Relaxed structures: SrNiSi

Films of SrNiSi were cut with (001) or (110) faces. Each has the bulk's composition, and bare surfaces. Indices refer to the conventional cell of the ordered crystal (P213). The in-plane lattice was held at the bulk's, and all atoms relaxed.

SrNiSi (P213), relaxed in PBEsol:
{"group": "P2_13", "cell": {"a": 6.237}, "sites": [["Ni", "4a", 0.1584, 0.3416, 0.6584], ["Si", "4a", 0.0961, 0.5961, 0.9039], ["Sr", "4a", 0.1107, 0.1107, 0.1107]]}

The (001) surface of SrNiSi (P213), 9.4 Å film, relaxed in r2SCAN:
18
Lattice="6.2874 0 0 0 6.2874 0 0 0 21.2121" pbc="T T F"
Sr 0.664 2.508 6.588
Ni 2.044 5.048 6.661
Si 3.804 3.814 6.968
Sr 3.842 0.671 8.088
Si 0.585 5.746 8.112
Ni 5.376 4.097 8.459
Ni 1.001 1.022 9.631
Sr 2.437 3.834 9.93
Si 5.703 2.538 10.037
Si 2.559 0.606 11.175
Sr 5.581 5.598 11.282
Ni 4.144 2.122 11.581
Ni 2.232 5.334 12.753
Sr 0.698 2.472 13.124
Si 3.729 3.685 13.1
Si 0.66 5.617 14.244
Sr 3.807 0.636 14.624
Ni 5.187 4.383 14.551

The (001) surface of SrNiSi (P213), 9.4 Å film, relaxed in PBEsol:
18
Lattice="6.2369 0 0 0 6.2369 0 0 0 21.2121" pbc="T T F"
Ni 2.02 5.068 6.627
Sr 0.672 2.509 6.666
Si 3.735 3.795 7.004
Sr 3.811 0.68 8.119
Si 0.579 5.692 8.125
Ni 5.311 4.079 8.484
Ni 1.023 1.018 9.624
Sr 2.425 3.808 9.95
Si 5.673 2.516 10.035
Si 2.555 0.603 11.177
Sr 5.544 5.547 11.262
Ni 4.141 2.101 11.588
Ni 2.192 5.276 12.728
Sr 0.692 2.439 13.093
Si 3.698 3.663 13.088
Si 0.617 5.561 14.208
Sr 3.791 0.609 14.546
Ni 5.139 4.287 14.586

The (110) surface of SrNiSi (P213), 8.8 Å film, relaxed in r2SCAN:
24
Lattice="6.2874 0 0 0 8.8917 0 0 0 21.5705" pbc="T T F"
Sr 2.471 6.952 6.601
Sr 3.84 3.102 7.387
Si 5.637 5.822 7.503
Ni 2.067 0.845 7.939
Ni 1.025 4.582 8.174
Si 0.565 2.418 8.3
Ni 4.094 6.643 8.84
Si 3.896 8.887 8.777
Ni 5.359 1.454 9.661
Si 2.513 5.287 9.684
Sr 0.641 7.897 9.673
Sr 5.616 4.456 10.668
Sr 2.473 2.213 10.903
Si 5.657 1.382 11.886
Ni 2.216 5.215 11.909
Sr 3.784 7.663 11.898
Ni 0.95 0.026 12.73
Si 0.753 6.674 12.793
Si 3.708 4.251 13.271
Ni 4.169 2.087 13.397
Ni 5.211 5.824 13.631
Si 2.493 0.847 14.068
Sr 0.696 3.566 14.184
Sr 5.615 8.609 14.969

The (110) surface of SrNiSi (P213), 8.8 Å film, relaxed in PBEsol:
24
Lattice="6.2369 0 0 0 8.8203 0 0 0 21.5705" pbc="T T F"
Sr 2.447 6.893 6.644
Sr 3.794 3.1 7.434
Si 5.586 5.792 7.519
Ni 2.034 0.824 7.95
Ni 1.033 4.572 8.174
Si 0.566 2.425 8.3
Si 3.873 0.003 8.792
Ni 4.059 6.595 8.872
Ni 5.32 1.464 9.649
Si 2.495 5.235 9.711
Sr 0.642 7.827 9.69
Sr 5.572 4.428 10.675
Sr 2.453 2.187 10.895
Si 5.613 1.38 11.859
Ni 2.202 5.151 11.921
Sr 3.76 7.608 11.88
Ni 0.94 0.02 12.698
Si 0.755 6.612 12.779
Si 3.684 4.19 13.271
Ni 4.152 2.043 13.396
Ni 5.152 5.792 13.621
Si 2.467 0.823 14.051
Sr 0.676 3.515 14.137
Sr 5.566 8.543 14.926
